Relaxed structures: SnSi4Ge2C

Biaxial strain was applied to SnSi4Ge2C in the (001) plane. Positive strain is tensile. Indices refer to the conventional cell of the ordered crystal (Cm). The atoms and the rest of the lattice relaxed, so that the only stress is the imposed one.

SnSi4Ge2C (Cm), relaxed in LDA (GPAW):
{"group": "Cm", "cell": {"a": 12.335, "b": 3.671, "c": 6.683, "beta": 99.71}, "sites": [["C", "2a", 0.0624, 0, 0.6947], ["Ge", "2a", 0.1307, 0, 0.4425], ["Ge", "2a", 0.3051, 0.5, 0.9085], ["Si", "2a", 0.1102, 0.5, 0.814], ["Si", "2a", 0.3248, 0, 0.4582], ["Si", "2a", 0.3506, 0, 0.1235], ["Si", "2a", 0.4068, 0.5, 0.6329], ["Sn", "2a", 0.0594, 0.5, 0.1757]]}

SnSi4Ge2C (Cm), relaxed in optPBE-vdW (VASP):
{"group": "Cm", "cell": {"a": 12.579, "b": 3.774, "c": 6.784, "beta": 99.68}, "sites": [["C", "2a", 0.0614, 0, 0.6935], ["Ge", "2a", 0.1311, 0, 0.4408], ["Ge", "2a", 0.3049, 0.5, 0.9112], ["Si", "2a", 0.1101, 0.5, 0.8141], ["Si", "2a", 0.3256, 0, 0.459], ["Si", "2a", 0.3514, 0, 0.1237], ["Si", "2a", 0.4061, 0.5, 0.6316], ["Sn", "2a", 0.0594, 0.5, 0.176]]}

SnSi4Ge2C (Cm), -1.5% biaxial strain in the (001) plane, relaxed in r2SCAN (our DFT code):
{"group": "Cm", "cell": {"a": 12.265, "b": 3.682, "c": 6.782, "beta": 99.36}, "sites": [["C", "2a", 0.0622, 0, 0.6934], ["Ge", "2a", 0.1304, 0, 0.4425], ["Ge", "2a", 0.306, 0.5, 0.9103], ["Si", "2a", 0.1108, 0.5, 0.8159], ["Si", "2a", 0.3249, 0, 0.4562], ["Si", "2a", 0.3502, 0, 0.1231], ["Si", "2a", 0.4053, 0.5, 0.6323], ["Sn", "2a", 0.0603, 0.5, 0.1763]]}

SnSi4Ge2C (Cm), -1.5% biaxial strain in the (001) plane, relaxed in PBEsol (our DFT code):
{"group": "Cm", "cell": {"a": 12.214, "b": 3.639, "c": 6.806, "beta": 99.2}, "sites": [["C", "2a", 0.0625, 0, 0.6951], ["Ge", "2a", 0.1304, 0, 0.4451], ["Ge", "2a", 0.306, 0.5, 0.9081], ["Si", "2a", 0.1105, 0.5, 0.8149], ["Si", "2a", 0.3252, 0, 0.4554], ["Si", "2a", 0.3488, 0, 0.1233], ["Si", "2a", 0.4059, 0.5, 0.6326], ["Sn", "2a", 0.0606, 0.5, 0.1755]]}

SnSi4Ge2C (Cm), -1.5% biaxial strain in the (001) plane, relaxed in LDA (GPAW):
{"group": "Cm", "cell": {"a": 12.148, "b": 3.617, "c": 6.763, "beta": 99.21}, "sites": [["C", "2a", 0.0625, 0, 0.6949], ["Ge", "2a", 0.1301, 0, 0.4435], ["Ge", "2a", 0.306, 0.5, 0.9084], ["Si", "2a", 0.1104, 0.5, 0.8154], ["Si", "2a", 0.325, 0, 0.4555], ["Si", "2a", 0.3496, 0, 0.1239], ["Si", "2a", 0.4058, 0.5, 0.6327], ["Sn", "2a", 0.0606, 0.5, 0.1756]]}

SnSi4Ge2C (Cm), -1.5% biaxial strain in the (001) plane, relaxed in HISS (our DFT code):
{"group": "Cm", "cell": {"a": 12.217, "b": 3.682, "c": 6.697, "beta": 99.46}, "sites": [["C", "2a", 0.0622, 0, 0.6925], ["Ge", "2a", 0.1294, 0, 0.4396], ["Ge", "2a", 0.3064, 0.5, 0.9102], ["Si", "2a", 0.1113, 0.5, 0.8199], ["Si", "2a", 0.324, 0, 0.4558], ["Si", "2a", 0.351, 0, 0.1218], ["Si", "2a", 0.4054, 0.5, 0.6303], ["Sn", "2a", 0.0603, 0.5, 0.18]]}

SnSi4Ge2C (Cm), -3% biaxial strain in the (001) plane, relaxed in r2SCAN (our DFT code):
{"group": "Cm", "cell": {"a": 12.078, "b": 3.626, "c": 6.852, "beta": 98.9}, "sites": [["C", "2a", 0.0624, 0, 0.6937], ["Ge", "2a", 0.1298, 0, 0.4435], ["Ge", "2a", 0.3067, 0.5, 0.9101], ["Si", "2a", 0.1107, 0.5, 0.8167], ["Si", "2a", 0.3252, 0, 0.4541], ["Si", "2a", 0.3491, 0, 0.1236], ["Si", "2a", 0.4046, 0.5, 0.6325], ["Sn", "2a", 0.0614, 0.5, 0.1759]]}

SnSi4Ge2C (Cm), -3% biaxial strain in the (001) plane, relaxed in PBEsol (our DFT code):
{"group": "Cm", "cell": {"a": 12.028, "b": 3.584, "c": 6.872, "beta": 98.71}, "sites": [["C", "2a", 0.0629, 0, 0.6954], ["Ge", "2a", 0.1297, 0, 0.4455], ["Ge", "2a", 0.3065, 0.5, 0.9086], ["Si", "2a", 0.1103, 0.5, 0.815], ["Si", "2a", 0.3255, 0, 0.4535], ["Si", "2a", 0.348, 0, 0.1241], ["Si", "2a", 0.4052, 0.5, 0.6331], ["Sn", "2a", 0.0619, 0.5, 0.1747]]}

SnSi4Ge2C (Cm), -3% biaxial strain in the (001) plane, relaxed in LDA (GPAW):
{"group": "Cm", "cell": {"a": 11.964, "b": 3.561, "c": 6.83, "beta": 98.71}, "sites": [["C", "2a", 0.0628, 0, 0.6952], ["Ge", "2a", 0.1294, 0, 0.4439], ["Ge", "2a", 0.3065, 0.5, 0.9089], ["Si", "2a", 0.1101, 0.5, 0.8156], ["Si", "2a", 0.3253, 0, 0.4537], ["Si", "2a", 0.3488, 0, 0.1248], ["Si", "2a", 0.405, 0.5, 0.6332], ["Sn", "2a", 0.0619, 0.5, 0.1748]]}

SnSi4Ge2C (Cm), -3% biaxial strain in the (001) plane, relaxed in HISS (our DFT code):
{"group": "Cm", "cell": {"a": 12.03, "b": 3.626, "c": 6.771, "beta": 99.04}, "sites": [["C", "2a", 0.0627, 0, 0.693], ["Ge", "2a", 0.1291, 0, 0.4416], ["Ge", "2a", 0.307, 0.5, 0.9104], ["Si", "2a", 0.111, 0.5, 0.8184], ["Si", "2a", 0.3246, 0, 0.4546], ["Si", "2a", 0.3497, 0, 0.1231], ["Si", "2a", 0.4049, 0.5, 0.6315], ["Sn", "2a", 0.061, 0.5, 0.1775]]}

SnSi4Ge2C (Cm), -4.5% biaxial strain in the (001) plane, relaxed in r2SCAN (our DFT code):
{"group": "Cm", "cell": {"a": 11.892, "b": 3.57, "c": 6.926, "beta": 98.47}, "sites": [["C", "2a", 0.0628, 0, 0.6941], ["Ge", "2a", 0.1288, 0, 0.4439], ["Ge", "2a", 0.3076, 0.5, 0.9104], ["Si", "2a", 0.1108, 0.5, 0.8174], ["Si", "2a", 0.3254, 0, 0.452], ["Si", "2a", 0.3482, 0, 0.1245], ["Si", "2a", 0.4037, 0.5, 0.6327], ["Sn", "2a", 0.0627, 0.5, 0.175]]}

SnSi4Ge2C (Cm), -4.5% biaxial strain in the (001) plane, relaxed in PBEsol (our DFT code):
{"group": "Cm", "cell": {"a": 11.842, "b": 3.528, "c": 6.968, "beta": 98.27}, "sites": [["C", "2a", 0.0631, 0, 0.6955], ["Ge", "2a", 0.1283, 0, 0.446], ["Ge", "2a", 0.3081, 0.5, 0.9091], ["Si", "2a", 0.1107, 0.5, 0.8165], ["Si", "2a", 0.3257, 0, 0.4511], ["Si", "2a", 0.3468, 0, 0.1252], ["Si", "2a", 0.404, 0.5, 0.6328], ["Sn", "2a", 0.0633, 0.5, 0.1736]]}

SnSi4Ge2C (Cm), -4.5% biaxial strain in the (001) plane, relaxed in LDA (GPAW):
{"group": "Cm", "cell": {"a": 11.779, "b": 3.506, "c": 6.93, "beta": 98.25}, "sites": [["C", "2a", 0.063, 0, 0.6954], ["Ge", "2a", 0.1279, 0, 0.4446], ["Ge", "2a", 0.3082, 0.5, 0.9093], ["Si", "2a", 0.1106, 0.5, 0.8172], ["Si", "2a", 0.3255, 0, 0.451], ["Si", "2a", 0.3476, 0, 0.1258], ["Si", "2a", 0.4038, 0.5, 0.6328], ["Sn", "2a", 0.0634, 0.5, 0.1738]]}

SnSi4Ge2C (Cm), -4.5% biaxial strain in the (001) plane, relaxed in optPBE-vdW (VASP):
{"group": "Cm", "cell": {"a": 12.013, "b": 3.605, "c": 7.013, "beta": 98.36}, "sites": [["C", "2a", 0.0621, 0, 0.6941], ["Ge", "2a", 0.1291, 0, 0.4442], ["Ge", "2a", 0.3074, 0.5, 0.9112], ["Si", "2a", 0.1103, 0.5, 0.8159], ["Si", "2a", 0.3264, 0, 0.453], ["Si", "2a", 0.3481, 0, 0.1255], ["Si", "2a", 0.4036, 0.5, 0.6323], ["Sn", "2a", 0.063, 0.5, 0.1739]]}

SnSi4Ge2C (Cm), -4.5% biaxial strain in the (001) plane, relaxed in HISS (our DFT code):
{"group": "Cm", "cell": {"a": 11.844, "b": 3.57, "c": 6.884, "beta": 98.57}, "sites": [["C", "2a", 0.0628, 0, 0.6932], ["Ge", "2a", 0.1286, 0, 0.4443], ["Ge", "2a", 0.3082, 0.5, 0.9102], ["Si", "2a", 0.1112, 0.5, 0.8189], ["Si", "2a", 0.3254, 0, 0.4521], ["Si", "2a", 0.348, 0, 0.1237], ["Si", "2a", 0.4037, 0.5, 0.6318], ["Sn", "2a", 0.0621, 0.5, 0.1757]]}

SnSi4Ge2C (Cm), -4.5% biaxial strain in the (001) plane, other dimensions held, relaxed in r2SCAN (our DFT code):
{"group": "Cm", "cell": {"a": 11.892, "b": 3.57, "c": 6.688, "beta": 99.37}, "sites": [["C", "2a", 0.0634, 0, 0.6968], ["Ge", "2a", 0.1299, 0, 0.4446], ["Ge", "2a", 0.3067, 0.5, 0.9075], ["Si", "2a", 0.1107, 0.5, 0.8168], ["Si", "2a", 0.3249, 0, 0.4538], ["Si", "2a", 0.348, 0, 0.1226], ["Si", "2a", 0.4053, 0.5, 0.6324], ["Sn", "2a", 0.0611, 0.5, 0.1753]]}

SnSi4Ge2C (Cm), -4.5% biaxial strain in the (001) plane, other dimensions held, relaxed in PBEsol (our DFT code):
{"group": "Cm", "cell": {"a": 11.842, "b": 3.528, "c": 6.717, "beta": 99.26}, "sites": [["C", "2a", 0.064, 0, 0.6986], ["Ge", "2a", 0.1297, 0, 0.4469], ["Ge", "2a", 0.3069, 0.5, 0.9055], ["Si", "2a", 0.1104, 0.5, 0.8159], ["Si", "2a", 0.325, 0, 0.453], ["Si", "2a", 0.3466, 0, 0.1231], ["Si", "2a", 0.406, 0.5, 0.6327], ["Sn", "2a", 0.0614, 0.5, 0.1742]]}

SnSi4Ge2C (Cm), -4.5% biaxial strain in the (001) plane, other dimensions held, relaxed in LDA (GPAW):
{"group": "Cm", "cell": {"a": 11.779, "b": 3.506, "c": 6.676, "beta": 99.28}, "sites": [["C", "2a", 0.0639, 0, 0.6984], ["Ge", "2a", 0.1293, 0, 0.4451], ["Ge", "2a", 0.3068, 0.5, 0.9059], ["Si", "2a", 0.1102, 0.5, 0.8164], ["Si", "2a", 0.3248, 0, 0.4532], ["Si", "2a", 0.3476, 0, 0.124], ["Si", "2a", 0.4058, 0.5, 0.6328], ["Sn", "2a", 0.0615, 0.5, 0.1742]]}

SnSi4Ge2C (Cm), -4.5% biaxial strain in the (001) plane, other dimensions held, relaxed in HISS (our DFT code):
{"group": "Cm", "cell": {"a": 11.845, "b": 3.57, "c": 6.61, "beta": 99.55}, "sites": [["C", "2a", 0.0637, 0, 0.6962], ["Ge", "2a", 0.1293, 0, 0.4427], ["Ge", "2a", 0.307, 0.5, 0.9077], ["Si", "2a", 0.111, 0.5, 0.8186], ["Si", "2a", 0.3242, 0, 0.4545], ["Si", "2a", 0.3485, 0, 0.1221], ["Si", "2a", 0.4057, 0.5, 0.6312], ["Sn", "2a", 0.0606, 0.5, 0.177]]}
